Relaxed structures: CaScPt2Ga2

One point defect at a time was put into CaScPt2Ga2: Pt-on-Ga antisite; Sc-on-Pt antisite. The perfect cell has 36 atoms. Its lattice was held, and the atoms relaxed.

CaScPt2Ga2 (P-3m1), relaxed in r2SCAN:
{"group": "P-3m1", "cell": {"a": 4.372, "c": 7.01}, "sites": [["Ca", "1a", 0, 0, 0], ["Ga", "2d", "1/3", "2/3", 0.7088], ["Pt", "2d", "1/3", "2/3", 0.299], ["Sc", "1b", 0, 0, 0.5]]}

CaScPt2Ga2 (P-3m1), relaxed in PBEsol:
{"group": "P-3m1", "cell": {"a": 4.366, "c": 6.848}, "sites": [["Ca", "1a", 0, 0, 0], ["Ga", "2d", "1/3", "2/3", 0.2902], ["Pt", "2d", "1/3", "2/3", 0.7022], ["Sc", "1b", 0, 0, 0.5]]}

A neutral Pt-on-Ga antisite in CaScPt2Ga2 (P-3m1), 36-atom cell, relaxed in r2SCAN:
{"group": "P31m", "cell": {"a": 7.572, "c": 14.02}, "sites": [["Ca", "3c", 0, 0.3242, 0.5001], ["Ca", "3c", 0, 0.331, 0.0007], ["Ga", "1a", 0, 0, 0.1452], ["Ga", "2b", "1/3", "2/3", 0.1455], ["Ga", "2b", "1/3", "2/3", 0.6495], ["Ga", "3c", 0, 0.6588, 0.8557], ["Ga", "3c", 0, 0.6653, 0.3535], ["Pt", "1a", 0, 0, 0.3497], ["Pt", "1a", 0, 0, 0.6368], ["Pt", "1a", 0, 0, 0.8612], ["Pt", "2b", "1/3", "2/3", 0.35], ["Pt", "2b", "1/3", "2/3", 0.8505], ["Pt", "3c", 0, 0.6485, 0.6489], ["Pt", "3c", 0, 0.6664, 0.1489], ["Sc", "3c", 0, 0.3097, 0.7478], ["Sc", "3c", 0, 0.3326, 0.2497]]}

A neutral Pt-on-Ga antisite in CaScPt2Ga2 (P-3m1), 36-atom cell, relaxed in PBEsol:
{"group": "P31m", "cell": {"a": 7.563, "c": 13.696}, "sites": [["Ca", "3c", 0, 0.325, 0.4998], ["Ca", "3c", 0, 0.3315, 0.0008], ["Ga", "1a", 0, 0, 0.144], ["Ga", "2b", "1/3", "2/3", 0.1452], ["Ga", "2b", "1/3", "2/3", 0.6491], ["Ga", "3c", 0, 0.6594, 0.8562], ["Ga", "3c", 0, 0.6652, 0.3538], ["Pt", "1a", 0, 0, 0.3508], ["Pt", "1a", 0, 0, 0.6366], ["Pt", "1a", 0, 0, 0.8621], ["Pt", "2b", "1/3", "2/3", 0.3505], ["Pt", "2b", "1/3", "2/3", 0.8508], ["Pt", "3c", 0, 0.6499, 0.6488], ["Pt", "3c", 0, 0.6663, 0.1483], ["Sc", "3c", 0, 0.3098, 0.7479], ["Sc", "3c", 0, 0.3321, 0.2496]]}

A neutral Sc-on-Pt antisite in CaScPt2Ga2 (P-3m1), 36-atom cell, relaxed in r2SCAN:
{"group": "P31m", "cell": {"a": 7.572, "c": 14.02}, "sites": [["Ca", "3c", 0, 0.331, 0.4973], ["Ca", "3c", 0, 0.3919, 0.0039], ["Ga", "1a", 0, 0, 0.1238], ["Ga", "1a", 0, 0, 0.6445], ["Ga", "2b", "1/3", "2/3", 0.1567], ["Ga", "2b", "1/3", "2/3", 0.6397], ["Ga", "3c", 0, 0.6647, 0.3532], ["Ga", "3c", 0, 0.6688, 0.8441], ["Pt", "1a", 0, 0, 0.3449], ["Pt", "2b", "1/3", "2/3", 0.3524], ["Pt", "2b", "1/3", "2/3", 0.8496], ["Pt", "3c", 0, 0.6684, 0.6497], ["Pt", "3c", 0, 0.6708, 0.1481], ["Sc", "1a", 0, 0, 0.9147], ["Sc", "3c", 0, 0.3268, 0.2496], ["Sc", "3c", 0, 0.3338, 0.7458]]}

A neutral Sc-on-Pt antisite in CaScPt2Ga2 (P-3m1), 36-atom cell, relaxed in PBEsol:
{"group": "P31m", "cell": {"a": 7.563, "c": 13.696}, "sites": [["Ca", "3c", 0, 0.3301, 0.4974], ["Ca", "3c", 0, 0.3898, 0.0033], ["Ga", "1a", 0, 0, 0.1295], ["Ga", "1a", 0, 0, 0.6457], ["Ga", "2b", "1/3", "2/3", 0.1556], ["Ga", "2b", "1/3", "2/3", 0.6389], ["Ga", "3c", 0, 0.6657, 0.3539], ["Ga", "3c", 0, 0.6707, 0.8446], ["Pt", "1a", 0, 0, 0.3414], ["Pt", "2b", "1/3", "2/3", 0.3539], ["Pt", "2b", "1/3", "2/3", 0.8483], ["Pt", "3c", 0, 0.6684, 0.6482], ["Pt", "3c", 0, 0.6704, 0.1476], ["Sc", "1a", 0, 0, 0.9178], ["Sc", "3c", 0, 0.3299, 0.2498], ["Sc", "3c", 0, 0.3344, 0.746]]}
